ReFe2In (Fm-3m)

ReFe2In was modelled from MnCu2Ga (Fm-3m) by replacing Cu by Fe, then replacing Ga by In, then replacing Mn by Re.

Method
VASP relaxed the cell in PBEsol, with PBE PAW potentials (Fe, In_d, Re), a 500 eV cutoff, Gaussian smearing of 0.1 eV. A copy was also relaxed with the machine-learned potential SevenNet-0 and r2SCAN (our DFT code).

Computing times, on virtual CPUs of a shared AMD EPYC server
Method | k-points | One run
PBEsol (VASP) | 10×10×10 | not given
r2SCAN (our DFT code) | 10×10×10 | 17 s on 1 CPU
v2-sregTM (VASP) | 10×10×10 | not given
SevenNet-0 | n/a | under 1 s on 1 CPU
PBEsol+DMFT (w2dynamics) | 18×18×18 | not given
One run is the wall time to compute the 4-atom cell from scratch, at fixed geometry with those k-points, plus any analysis of its bands, orbitals and charges, which differs between methods. DMFT's k-points and times are for primitive cells, which can have fewer atoms, and one run covers its bands and all the iterations of its loop.

A machine-learned potential finds that this structure, once disturbed, distorts and gains at least 14 meV per atom. PBEsol: This metal's phonons change too much with the k-mesh or smearing to give. The density of states is a broadened average over interpolated bands, and can be 20% or more from the value at the Fermi level itself. Bulk ReFe2In was computed with one antiparallel order, which can lower its symmetry. At its relaxed geometry under PBEsol, the parallel order ends within 15 meV per magnetic atom, so the true order is left open.

Structure
The crystal is cubic (Fm-3m). Its primitive cell in extended XYZ format, in Å:
4
Lattice="0 2.9933 2.9933 2.9933 0 2.9933 2.9933 2.9933 0" pbc="T T T"
Re 0 0 0
Fe 1.497 1.497 1.497
Fe 4.49 4.49 4.49
In 2.993 2.993 2.993

Properties
Formation energy (eV/atom): PBEsol gives 0.345, SevenNet-0 gives 0.330
Spin moment per atom (μB): PBEsol gives 0.55, r2SCAN gives 1.40
Volume per atom (Å³): PBEsol gives 13.41, SevenNet-0 gives 13.94
Bulk modulus (GPa): PBEsol gives 208
Density of states at E_F (states/eV per atom): PBEsol gives 1.18, r2SCAN gives 1.42

It has no band gap in PBEsol, and the states at the Fermi level are mainly Fe d and Re d. The hybrid HSE06 in our DFT code has no result, as its electronic state failed the program's own checks. The hybrid HSE03 in our DFT code has no result, as its electronic state failed the program's own checks. Dynamical mean-field theory (PBEsol+DMFT in w2dynamics; U = 6.6 eV and J = 0.82 eV on Fe d) describes the paramagnet at 600 K. Such results depend on U and J. The paramagnet is a metal whose quasiparticles are damped, so its mass enhancement is rough. It has a mass enhancement of 3.3 and unscreened d moments of up to 1.3 μB.

Stability
At 0 K, r2SCAN finds it unstable against strain. In PBEsol it is unstable against its elements.